Relaxed structures: SrPdRhGe2

One point defect at a time was put into SrPdRhGe2: Sr vacancy; Rh vacancy. The perfect cell has 30 atoms. Its lattice was held, and the atoms relaxed.

SrPdRhGe2 (P4/nmm), relaxed in r2SCAN:
{"group": "P4/nmm", "origin": 2, "cell": {"a": 4.255, "c": 10.625}, "sites": [["Ge", "2b", 0.25, 0.75, 0.5], ["Ge", "2c", 0.25, 0.25, 0.119], ["Pd", "2c", 0.25, 0.25, 0.3664], ["Rh", "2a", 0.25, 0.75, 0], ["Sr", "2c", 0.25, 0.25, 0.7498]]}

SrPdRhGe2 (P4/nmm), relaxed in PBEsol:
{"group": "P4/nmm", "origin": 2, "cell": {"a": 4.22, "c": 10.554}, "sites": [["Ge", "2b", 0.25, 0.75, 0.5], ["Ge", "2c", 0.25, 0.25, 0.1208], ["Pd", "2c", 0.25, 0.25, 0.3654], ["Rh", "2a", 0.25, 0.75, 0], ["Sr", "2c", 0.25, 0.25, 0.7504]]}

SrPdRhGe2 (P4/nmm), relaxed in r2SCAN+D3(BJ)-ATM:
{"group": "P4/nmm", "origin": 2, "cell": {"a": 4.239, "c": 10.586}, "sites": [["Ge", "2b", 0.25, 0.75, 0.5], ["Ge", "2c", 0.25, 0.25, 0.1195], ["Pd", "2c", 0.25, 0.25, 0.3659], ["Rh", "2a", 0.25, 0.75, 0], ["Sr", "2c", 0.25, 0.25, 0.7498]]}

A neutral Sr vacancy in SrPdRhGe2 (P4/nmm), 30-atom cell, relaxed in r2SCAN:
{"group": "Cmm2", "cell": {"a": 6.017, "b": 18.052, "c": 10.625}, "sites": [["Ge", "2a", 0, 0, 0.8836], ["Ge", "2b", 0, 0.5, 0.1205], ["Ge", "4c", 0.25, 0.25, 0.4957], ["Ge", "4e", 0, 0.1654, 0.119], ["Ge", "4e", 0, 0.3342, 0.8835], ["Ge", "8f", 0.2488, 0.0818, 0.4981], ["Pd", "2a", 0, 0, 0.6358], ["Pd", "2b", 0, 0.5, 0.3654], ["Pd", "4e", 0, 0.1633, 0.3654], ["Pd", "4e", 0, 0.3328, 0.6321], ["Rh", "4c", 0.25, 0.25, 0.001], ["Rh", "8f", 0.2498, 0.0827, 0.0018], ["Sr", "2b", 0, 0.5, 0.7507], ["Sr", "4e", 0, 0.1668, 0.7505], ["Sr", "4e", 0, 0.3339, 0.2499]]}

A neutral Sr vacancy in SrPdRhGe2 (P4/nmm), 30-atom cell, relaxed in PBEsol:
{"group": "Cmm2", "cell": {"a": 5.968, "b": 17.905, "c": 10.554}, "sites": [["Ge", "2a", 0, 0, 0.8812], ["Ge", "2b", 0, 0.5, 0.1228], ["Ge", "4c", 0.25, 0.25, 0.4959], ["Ge", "4e", 0, 0.1652, 0.1208], ["Ge", "4e", 0, 0.3341, 0.8816], ["Ge", "8f", 0.2492, 0.0822, 0.4981], ["Pd", "2a", 0, 0, 0.6362], ["Pd", "2b", 0, 0.5, 0.3649], ["Pd", "4e", 0, 0.1636, 0.3643], ["Pd", "4e", 0, 0.3325, 0.6339], ["Rh", "4c", 0.25, 0.25, 0.001], ["Rh", "8f", 0.2499, 0.4174, 0.0015], ["Sr", "2b", 0, 0.5, 0.7509], ["Sr", "4e", 0, 0.1667, 0.7513], ["Sr", "4e", 0, 0.3337, 0.2491]]}

A neutral Rh vacancy in SrPdRhGe2 (P4/nmm), 30-atom cell, relaxed in r2SCAN:
{"group": "C222", "cell": {"a": 6.017, "b": 18.052, "c": 10.625}, "sites": [["Ge", "2c", 0, 0.5, 0.5], ["Ge", "2d", 0, 0, 0.5], ["Ge", "4h", 0, 0.1612, 0.5], ["Ge", "4h", 0, 0.3397, 0.5], ["Ge", "4k", 0.25, 0.25, 0.876], ["Ge", "8l", 0.2443, 0.0839, 0.1097], ["Pd", "4k", 0.25, 0.25, 0.6228], ["Pd", "8l", 0.2487, 0.0802, 0.3574], ["Rh", "2b", 0, 0.5, 0], ["Rh", "4g", 0, 0.171, 0], ["Rh", "4g", 0, 0.3335, 0], ["Sr", "4k", 0.25, 0.25, 0.2565], ["Sr", "8l", 0.2495, 0.4164, 0.7562]]}

A neutral Rh vacancy in SrPdRhGe2 (P4/nmm), 30-atom cell, relaxed in PBEsol:
{"group": "C222", "cell": {"a": 5.968, "b": 17.905, "c": 10.554}, "sites": [["Ge", "2c", 0, 0.5, 0.5], ["Ge", "2d", 0, 0, 0.5], ["Ge", "4h", 0, 0.162, 0.5], ["Ge", "4h", 0, 0.3387, 0.5], ["Ge", "4k", 0.25, 0.25, 0.8737], ["Ge", "8l", 0.242, 0.0834, 0.111], ["Pd", "4k", 0.25, 0.25, 0.6256], ["Pd", "8l", 0.2481, 0.0805, 0.3571], ["Rh", "2b", 0, 0.5, 0], ["Rh", "4g", 0, 0.1713, 0], ["Rh", "4g", 0, 0.3335, 0], ["Sr", "4k", 0.25, 0.25, 0.2551], ["Sr", "8l", 0.2479, 0.4162, 0.7562]]}

A neutral Rh vacancy in SrPdRhGe2 (P4/nmm), 30-atom cell, relaxed in r2SCAN+D3(BJ)-ATM:
{"group": "C222", "cell": {"a": 5.994, "b": 17.983, "c": 10.586}, "sites": [["Ge", "2c", 0, 0.5, 0.5], ["Ge", "2d", 0, 0, 0.5], ["Ge", "4h", 0, 0.1611, 0.5], ["Ge", "4h", 0, 0.3398, 0.5], ["Ge", "4k", 0.25, 0.25, 0.8754], ["Ge", "8l", 0.2431, 0.0836, 0.1099], ["Pd", "4k", 0.25, 0.25, 0.623], ["Pd", "8l", 0.2484, 0.0802, 0.3565], ["Rh", "2b", 0, 0.5, 0], ["Rh", "4g", 0, 0.171, 0], ["Rh", "4g", 0, 0.3336, 0], ["Sr", "4k", 0.25, 0.25, 0.2564], ["Sr", "8l", 0.2491, 0.4163, 0.7563]]}
